Relaxed structures: ZrPdGe

In ZrPdGe, a fraction x of the Zr atoms was replaced by Hf. Every composition used one cell of 12 atoms with 4 of these sites, and the atoms and the lattice relaxed.

ZrPdGe (Cmc21), relaxed in r2SCAN:
{"group": "Cmc2_1", "cell": {"a": 4.29, "b": 7.427, "c": 6.689}, "sites": [["Ge", "4a", 0, 0.3332, 0.7213], ["Pd", "4a", 0, 0.3334, 0.3215], ["Zr", "4a", 0, 0.0001, 0.9988]]}

ZrPdGe (Cmc21), relaxed in PBEsol:
{"group": "Cmc2_1", "cell": {"a": 4.27, "b": 7.391, "c": 6.571}, "sites": [["Ge", "4a", 0, 0.3332, 0.7243], ["Pd", "4a", 0, 0.3333, 0.3173], ["Zr", "4a", 0, 0.0001, 0]]}

HfZr3Pd4Ge4 (Cm), relaxed in PBEsol:
{"group": "Cm", "cell": {"a": 15.054, "b": 4.267, "c": 7.386, "beta": 119.38}, "sites": [["Ge", "2a", 0.1378, 0, 0.8042], ["Ge", "2a", 0.1383, 0.5, 0.3055], ["Ge", "2a", 0.3879, 0.5, 0.2207], ["Ge", "2a", 0.3881, 0, 0.7216], ["Hf", "2a", 0.4999, 0.5, 0.9995], ["Pd", "2a", 0.0902, 0.5, 0.9257], ["Pd", "2a", 0.0904, 0, 0.4216], ["Pd", "2a", 0.3418, 0.5, 0.5087], ["Pd", "2a", 0.3422, 0, 0.0086], ["Zr", "2a", 0.0001, 0.5, 0.5003], ["Zr", "2a", 0.2499, 0, 0.2498], ["Zr", "2a", 0.2503, 0.5, 0.7505]]}

HfZrPd2Ge2 (Cm), relaxed in r2SCAN:
{"group": "Cm", "cell": {"a": 7.409, "b": 4.279, "c": 6.66, "beta": 90.0}, "sites": [["Ge", "2a", 0.1668, 0.5, 0.2204], ["Ge", "2a", 0.3332, 0, 0.7211], ["Hf", "2a", 0.0001, 0, 0.9988], ["Pd", "2a", 0.1666, 0.5, 0.8252], ["Pd", "2a", 0.3334, 0, 0.3192], ["Zr", "2a", 0.4999, 0.5, 0.4985]]}

HfZrPd2Ge2 (Cm), relaxed in PBEsol:
{"group": "Cm", "cell": {"a": 7.378, "b": 4.263, "c": 6.548, "beta": 90.0}, "sites": [["Ge", "2a", 0.1668, 0.5, 0.2239], ["Ge", "2a", 0.3332, 0, 0.7235], ["Hf", "2a", 0.0001, 0, 0], ["Pd", "2a", 0.1666, 0.5, 0.8212], ["Pd", "2a", 0.3333, 0, 0.3147], ["Zr", "2a", 0.4999, 0.5, 0.4998]]}

Hf3ZrPd4Ge4 (Cm), relaxed in PBEsol:
{"group": "Cm", "cell": {"a": 15.005, "b": 4.259, "c": 7.373, "beta": 119.43}, "sites": [["Ge", "2a", 0.1382, 0, 0.471], ["Ge", "2a", 0.1384, 0.5, 0.972], ["Ge", "2a", 0.388, 0, 0.0543], ["Ge", "2a", 0.3884, 0.5, 0.5558], ["Hf", "2a", 0.0004, 0, 0.0006], ["Hf", "2a", 0.2502, 0, 0.2498], ["Hf", "2a", 0.5, 0, 0.5], ["Pd", "2a", 0.0898, 0, 0.7566], ["Pd", "2a", 0.09, 0.5, 0.2566], ["Pd", "2a", 0.3414, 0.5, 0.1769], ["Pd", "2a", 0.3416, 0, 0.6727], ["Zr", "2a", 0.2503, 0.5, 0.7506]]}

HfPdGe (Cmc21), relaxed in r2SCAN:
{"group": "Cmc2_1", "cell": {"a": 4.27, "b": 7.393, "c": 6.629}, "sites": [["Ge", "4a", 0, 0.3332, 0.7202], ["Hf", "4a", 0, 0.0001, 0.998], ["Pd", "4a", 0, 0.3334, 0.3233]]}

HfPdGe (Cmc21), relaxed in PBEsol:
{"group": "Cmc2_1", "cell": {"a": 4.256, "b": 7.367, "c": 6.522}, "sites": [["Ge", "4a", 0, 0.3332, 0.7232], ["Hf", "4a", 0, 0.0001, 0.9993], ["Pd", "4a", 0, 0.3334, 0.3191]]}
